Relaxed structures: PdNi3Ge4

In PdNi3Ge4, every Ni atom was replaced by Co, Ir or Pt. Each began in the structure of PdNi3Ge4, and the atoms and the lattice relaxed within its symmetry.

PdIr3Ge4 (Pm), held on the lattice of PdNi3Ge4, relaxed in PBE (VASP):
{"group": "Pm", "cell": {"a": 5.505, "b": 3.518, "c": 5.981, "beta": 90.23}, "sites": [["Ge", "1a", 0.1783, 0, 0.4205], ["Ge", "1a", 0.6855, 0, 0.0844], ["Ge", "1b", 0.3123, 0.5, 0.918], ["Ge", "1b", 0.8241, 0.5, 0.5799], ["Ir", "1a", 0.0089, 0, 0.8076], ["Ir", "1b", 0.4898, 0.5, 0.3015], ["Ir", "1b", 0.9902, 0.5, 0.1966], ["Pd", "1a", 0.5107, 0, 0.6914]]}
